Relaxed structures: RuCo4Ni

Films of RuCo4Ni with (110) faces were cut to different thicknesses. Each has the bulk's composition, and bare surfaces. Indices refer to the conventional cell of the ordered crystal (Amm2). The in-plane lattice was held at the bulk's, and all atoms relaxed.

RuCo4Ni (Amm2), spin-polarized, relaxed in r2SCAN:
{"group": "Amm2", "cell": {"a": 4.09, "b": 2.518, "c": 13.122}, "sites": [["Co", "2a", 0, 0, 0.2269], ["Co", "2a", 0, 0, 0.5511], ["Co", "2a", 0, 0, 0.8907], ["Co", "2b", 0.5, 0, 0.4396], ["Ni", "2b", 0.5, 0, 0.7804], ["Ru", "2b", 0.5, 0, 0.1112]]}

The (110) surface of RuCo4Ni (Amm2), 4.3 Å film, spin-polarized, relaxed in r2SCAN:
24
Lattice="13.1183 0 0 0 4.8055 0 0 0 16.188" pbc="T T F"
Ru 11.573 3.422 6.492
Co 12.384 0.991 6.592
Ni 2.84 3.33 6.556
Co 7.897 0.359 6.703
Co 3.801 1.036 6.681
Co 7.422 2.738 6.798
Co 1.509 1.46 7.336
Co 10.039 1.179 7.435
Ru 5.131 3.543 7.358
Co 0.727 3.922 7.401
Ni 9.487 3.585 7.645
Co 5.9 1.142 7.672
Co 12.459 2.233 8.516
Ni 2.928 4.596 8.543
Co 3.48 2.195 8.753
Co 7.287 4.258 8.787
Ru 11.69 4.637 8.83
Co 8.068 1.915 8.852
Co 0.863 0.636 9.39
Co 10.361 2.339 9.507
Co 1.338 3.016 9.485
Ni 9.399 0.045 9.632
Co 5.825 2.384 9.596
Ru 5.013 4.758 9.696

The (110) surface of RuCo4Ni (Amm2), 4.3 Å film, spin-polarized, relaxed in PBEsol:
24
Lattice="13.0047 0 0 0 4.7288 0 0 0 16.188" pbc="T T F"
Co 12.309 0.788 6.627
Ni 2.831 3.15 6.645
Ru 11.546 3.151 6.603
Co 7.909 0.588 6.705
Co 3.667 0.897 6.701
Co 7.274 2.932 6.676
Ru 5.072 3.645 7.441
Co 10.052 1.228 7.476
Co 5.824 1.271 7.548
Co 1.431 1.353 7.483
Ni 9.366 3.577 7.513
Co 0.746 3.744 7.508
Co 12.326 2.05 8.64
Co 7.933 1.968 8.705
Co 3.55 2.093 8.712
Co 7.249 4.306 8.68
Ru 11.575 4.405 8.747
Ni 2.864 4.472 8.675
Ni 9.333 0.171 9.543
Co 0.772 0.389 9.512
Co 10.169 2.424 9.487
Co 1.407 2.732 9.483
Ru 5.043 0.169 9.585
Co 5.807 2.533 9.561

The (110) surface of RuCo4Ni (Amm2), 5.3 Å film, spin-polarized, relaxed in r2SCAN:
30
Lattice="13.1183 0 0 0 4.8055 0 0 0 17.2506" pbc="T T F"
Ru 11.661 3.125 6.427
Co 7.832 0.537 6.556
Co 12.462 0.773 6.618
Co 3.713 0.892 6.63
Co 7.401 2.929 6.612
Ni 2.846 3.252 6.59
Ru 5.168 3.694 7.367
Co 1.479 1.28 7.487
Co 10.056 1.39 7.486
Ni 9.456 3.756 7.54
Co 5.854 1.322 7.588
Co 0.766 3.701 7.6
Co 3.557 2.025 8.625
Co 8.035 2.025 8.625
Co 12.457 2.025 8.625
Ni 2.967 4.428 8.625
Co 7.33 4.428 8.625
Ru 11.6 4.428 8.625
Co 0.766 0.349 9.65
Ni 9.456 0.293 9.711
Co 5.854 2.727 9.662
Co 10.056 2.659 9.765
Co 1.479 2.769 9.764
Ru 5.168 0.355 9.883
Co 7.401 1.12 10.638
Co 3.713 3.158 10.621
Co 12.462 3.277 10.632
Ni 2.846 0.798 10.661
Co 7.832 3.513 10.694
Ru 11.661 0.925 10.823

The (110) surface of RuCo4Ni (Amm2), 5.3 Å film, spin-polarized, relaxed in PBEsol:
30
Lattice="13.0047 0 0 0 4.7288 0 0 0 17.2506" pbc="T T F"
Ru 11.581 3.012 6.529
Co 12.316 0.698 6.608
Co 7.268 3.006 6.639
Ni 2.842 3.084 6.622
Co 7.918 0.671 6.653
Co 3.611 0.766 6.651
Co 1.409 1.303 7.549
Co 10.069 1.343 7.533
Ru 5.08 3.706 7.514
Ni 9.384 3.688 7.53
Co 5.799 1.351 7.553
Co 0.746 3.671 7.583
Co 3.605 1.993 8.625
Co 7.982 1.993 8.625
Co 12.34 1.993 8.625
Ni 2.83 4.357 8.625
Co 7.251 4.357 8.625
Ru 11.521 4.357 8.625
Co 0.746 0.314 9.667
Ru 5.08 0.279 9.736
Ni 9.384 0.297 9.721
Co 5.799 2.634 9.698
Co 10.069 2.642 9.717
Co 1.409 2.682 9.702
Ni 2.842 0.901 10.628
Co 7.268 0.979 10.612
Co 3.611 3.219 10.6
Co 7.918 3.314 10.598
Co 12.316 3.287 10.643
Ru 11.581 0.973 10.722

The (110) surface of RuCo4Ni (Amm2), 6.4 Å film, spin-polarized, relaxed in r2SCAN:
36
Lattice="13.1183 0 0 0 4.8055 0 0 0 18.3133" pbc="T T F"
Ru 11.548 3.291 6.455
Co 7.741 0.312 6.633
Co 12.452 0.954 6.565
Ni 2.905 3.254 6.604
Co 3.757 0.964 6.701
Co 7.533 2.717 6.683
Ru 5.264 3.642 7.265
Co 9.94 1.313 7.414
Co 1.476 1.403 7.438
Co 0.767 3.815 7.394
Co 5.883 1.28 7.611
Ni 9.439 3.697 7.631
Co 12.403 2.187 8.58
Ni 2.896 4.577 8.584
Ru 11.633 4.617 8.613
Co 3.667 2.227 8.679
Co 7.995 1.863 8.786
Co 7.325 4.261 8.762
Co 1.435 2.861 9.528
Co 0.766 0.464 9.551
Co 10.227 2.497 9.635
Ru 5.074 0.107 9.7
Ni 9.455 0.147 9.729
Co 5.844 2.537 9.733
Ni 2.88 1.028 10.683
Co 12.442 3.445 10.702
Co 7.326 0.91 10.919
Co 8.035 3.321 10.876
Co 3.381 3.411 10.899
Ru 11.823 1.083 11.048
Co 0.974 2.008 11.63
Co 10.316 3.761 11.612
Ni 9.464 1.471 11.71
Co 5.893 3.771 11.749
Co 1.182 4.412 11.681
Ru 4.989 1.434 11.858

The (110) surface of RuCo4Ni (Amm2), 6.4 Å film, spin-polarized, relaxed in PBEsol:
36
Lattice="13.0047 0 0 0 4.7288 0 0 0 18.3133" pbc="T T F"
Co 12.315 0.721 6.642
Ru 11.564 3.037 6.558
Ni 2.814 3.124 6.634
Co 7.928 0.633 6.697
Co 3.624 0.833 6.676
Co 7.296 2.978 6.672
Ru 5.088 3.677 7.418
Co 1.404 1.32 7.508
Co 5.807 1.32 7.525
Co 10.064 1.309 7.512
Ni 9.393 3.659 7.547
Co 0.739 3.69 7.565
Co 3.593 2.067 8.649
Ni 2.846 4.424 8.641
Co 7.961 1.995 8.681
Co 12.309 2.032 8.676
Co 7.251 4.344 8.662
Ru 11.547 4.395 8.664
Ru 5.044 0.254 9.65
Co 5.806 2.617 9.638
Co 1.459 2.654 9.633
Ni 9.348 0.225 9.672
Co 0.749 0.305 9.652
Co 10.096 2.582 9.665
Co 7.241 0.959 10.749
Ni 2.891 0.99 10.766
Co 3.562 3.34 10.801
Co 7.907 3.329 10.805
Co 12.309 3.329 10.788
Ru 11.59 0.972 10.895
Co 0.793 1.671 11.641
Co 10.127 3.816 11.637
Co 1.426 4.016 11.616
Ni 9.316 1.526 11.68
Co 5.813 3.929 11.671
Ru 5.062 1.612 11.755
